Relaxed structures: LiOsF6

In LiOsF6, every F atom was replaced by Cl or Br. Each began in the structure of LiOsF6, and the atoms and the lattice relaxed within its symmetry.

LiOsF6 (R-3), spin-polarized, relaxed in HSE06 (VASP) (doubtful: two programs disagree under PBEsol):
{"group": "R-3", "cell": {"a": 5.28, "c": 13.606}, "sites": [["F", "18f", 0.0134, 0.5999, 0.2468], ["Li", "3a", 0, 0, 0], ["Os", "3b", 0, 0, 0.5]]}

LiOsF6 (R-3), spin-polarized, relaxed in r2SCAN (VASP) (doubtful: two programs disagree under PBEsol):
{"group": "R-3", "cell": {"a": 4.992, "c": 13.578}, "sites": [["F", "18f", 0.009, 0.3733, 0.2477], ["Li", "3a", 0, 0, 0], ["Os", "3b", 0, 0, 0.5]]}

LiOsF6 (R-3), spin-polarized, relaxed in BEEF-vdW (VASP):
{"group": "R-3", "cell": {"a": 5.211, "c": 13.854}, "sites": [["F", "18f", 0.0137, 0.3891, 0.2469], ["Li", "3a", 0, 0, 0], ["Os", "3b", 0, 0, 0.5]]}

LiOsF6 (R-3), spin-polarized, relaxed in WC (SIESTA):
{"group": "R-3", "cell": {"a": 5.118, "c": 13.71}, "sites": [["F", "18f", 0.0149, 0.3846, 0.2465], ["Li", "3a", 0, 0, 0], ["Os", "3b", 0, 0, 0.5]]}

LiOsCl6 (R-3), spin-polarized, relaxed in PBEsol (Quantum ESPRESSO) (doubtful: two programs disagree under PBEsol):
{"group": "R-3", "cell": {"a": 6.064, "c": 16.504}, "sites": [["Cl", "18f", 0.0067, 0.6929, 0.4202], ["Li", "3a", 0, 0, 0], ["Os", "3b", 0, 0, 0.5]]}

LiOsCl6 (R-3), spin-polarized, relaxed in r2SCAN (VASP) (doubtful: two programs disagree under PBEsol):
{"group": "R-3", "cell": {"a": 6.129, "c": 16.738}, "sites": [["Cl", "18f", 0.0029, 0.3101, 0.4207], ["Li", "3a", 0, 0, 0], ["Os", "3b", 0, 0, 0.5]]}

LiOsCl6 (R-3), spin-polarized, relaxed in BEEF-vdW (VASP):
{"group": "R-3", "cell": {"a": 6.302, "c": 17.115}, "sites": [["Cl", "18f", 0.003, 0.3045, 0.5784], ["Li", "3a", 0, 0, 0], ["Os", "3b", 0, 0, 0.5]]}

LiOsCl6 (R-3), spin-polarized, relaxed in WC (SIESTA):
{"group": "R-3", "cell": {"a": 6.029, "c": 16.493}, "sites": [["Cl", "18f", 0.011, 0.3622, 0.0868], ["Li", "3a", 0, 0, 0], ["Os", "3b", 0, 0, 0.5]]}
